Relaxed structures: Cs4V2S5

Biaxial strain was applied to Cs4V2S5 in the (010) plane. Positive strain is tensile. Indices refer to the conventional cell of the ordered crystal (Cm). The atoms and the rest of the lattice relaxed, so that the only stress is the imposed one.

Cs4V2S5 (Cm), -0.8% biaxial strain in the (010) plane, spin-polarized, relaxed in PBEsol:
{"group": "Cm", "cell": {"a": 11.75, "b": 7.883, "c": 9.367, "beta": 94.2}, "sites": [["Cs", "2a", 0.071, 0, 0.0734], ["Cs", "2a", 0.1437, 0.5, 0.1145], ["Cs", "2a", 0.3429, 0, 0.8391], ["Cs", "2a", 0.4672, 0.5, 0.5273], ["S", "2a", 0.0007, 0.5, 0.4791], ["S", "4b", 0.1106, 0.2644, 0.7946], ["S", "4b", 0.3599, 0.2318, 0.1695], ["V", "2a", 0.1097, 0.5, 0.6767], ["V", "2a", 0.3809, 0, 0.2906]]}

Cs4V2S5 (Cm), -1.6% biaxial strain in the (010) plane, spin-polarized, relaxed in PBEsol:
{"group": "Cm", "cell": {"a": 11.655, "b": 7.924, "c": 9.292, "beta": 94.2}, "sites": [["Cs", "2a", 0.0695, 0, 0.0722], ["Cs", "2a", 0.1424, 0.5, 0.1166], ["Cs", "2a", 0.3439, 0, 0.8373], ["Cs", "2a", 0.4672, 0.5, 0.527], ["S", "2a", 0.001, 0.5, 0.4791], ["S", "4b", 0.1128, 0.2654, 0.7944], ["S", "4b", 0.3581, 0.2308, 0.1699], ["V", "2a", 0.1129, 0.5, 0.6762], ["V", "2a", 0.3781, 0, 0.2918]]}

Cs4V2S5 (Cm), -2.4% biaxial strain in the (010) plane, spin-polarized, relaxed in PBEsol:
{"group": "Cm", "cell": {"a": 11.56, "b": 7.968, "c": 9.216, "beta": 94.2}, "sites": [["Cs", "2a", 0.0676, 0, 0.0705], ["Cs", "2a", 0.1411, 0.5, 0.1187], ["Cs", "2a", 0.345, 0, 0.8358], ["Cs", "2a", 0.4681, 0.5, 0.5263], ["S", "2a", 0.001, 0.5, 0.4794], ["S", "4b", 0.1152, 0.2665, 0.7942], ["S", "4b", 0.3562, 0.2297, 0.1705], ["V", "2a", 0.1161, 0.5, 0.6755], ["V", "2a", 0.3751, 0, 0.2933]]}

Cs4V2S5 (Cm), -2.4% biaxial strain in the (010) plane, other dimensions held, spin-polarized, relaxed in PBEsol:
{"group": "Cm", "cell": {"a": 11.56, "b": 7.844, "c": 9.216, "beta": 94.2}, "sites": [["Cs", "2a", 0.0695, 0, 0.073], ["Cs", "2a", 0.1386, 0.5, 0.1178], ["Cs", "2a", 0.3463, 0, 0.8362], ["Cs", "2a", 0.4672, 0.5, 0.523], ["S", "2a", 0.002, 0.5, 0.479], ["S", "4b", 0.1148, 0.2637, 0.7939], ["S", "4b", 0.3559, 0.2327, 0.1713], ["V", "2a", 0.1174, 0.5, 0.6748], ["V", "2a", 0.3746, 0, 0.2945]]}
